Relaxed structures: Pd3PtTe4

The outermost plane of Te on both faces of a (10-10) film of Pd3PtTe4 was replaced by S or Se. The film has 16 atoms in its cell. They relaxed, at the in-plane lattice that an earlier step gave it.

A (10-10) film of Pd3PtTe4, about 7 Å thick, relaxed in PBEsol:
16
Lattice="4.1683 0 0 0 11.2252 0 0 0 19.0163" pbc="T T F"
Te 0 1.303 6.629
Te 0 6.958 6.663
Pd 2.084 2.758 7.795
Pd 2.084 5.613 7.816
Pd 2.084 8.382 7.781
Pt 2.084 11.21 7.788
Te 0 4.205 8.762
Te 0 9.824 8.783
Te 2.084 1.402 10.234
Te 2.084 7.02 10.254
Pt 0 0.015 11.228
Pd 0 2.843 11.236
Pd 0 5.612 11.2
Pd 0 8.468 11.222
Te 2.084 4.267 12.354
Te 2.084 9.922 12.387

A (10-10) film of Pd3PtTe4, about 7 Å thick, with S for the outermost Te, relaxed in PBEsol:
16
Lattice="4.1683 0 0 0 11.2252 0 0 0 18.7581" pbc="T T F"
S 0 1.192 6.952
S 0 6.961 6.997
Pt 2.084 0.025 7.746
Pd 2.084 2.748 7.74
Pd 2.084 8.342 7.719
Pd 2.084 5.64 7.75
Te 0 4.21 8.588
Te 0 9.794 8.617
Te 2.084 1.431 10.141
Te 2.084 7.015 10.17
Pd 0 2.883 11.04
Pd 0 5.585 11.008
Pd 0 8.477 11.018
Pt 0 11.2 11.012
S 2.084 4.264 11.761
S 2.084 10.033 11.806

A (10-10) film of Pd3PtTe4, about 7 Å thick, with Se for the outermost Te, relaxed in PBEsol:
16
Lattice="4.1683 0 0 0 11.2252 0 0 0 18.7581" pbc="T T F"
Se 0 1.253 6.719
Se 0 6.947 6.769
Pt 2.084 0.001 7.707
Pd 2.084 2.744 7.713
Pd 2.084 5.628 7.732
Pd 2.084 8.362 7.698
Te 0 4.205 8.612
Te 0 9.82 8.633
Te 2.084 1.405 10.125
Te 2.084 7.02 10.146
Pd 0 5.597 11.026
Pd 0 8.481 11.045
Pt 0 -0.001 11.051
Pd 0 2.863 11.06
Se 2.084 4.278 11.989
Se 2.084 9.972 12.039
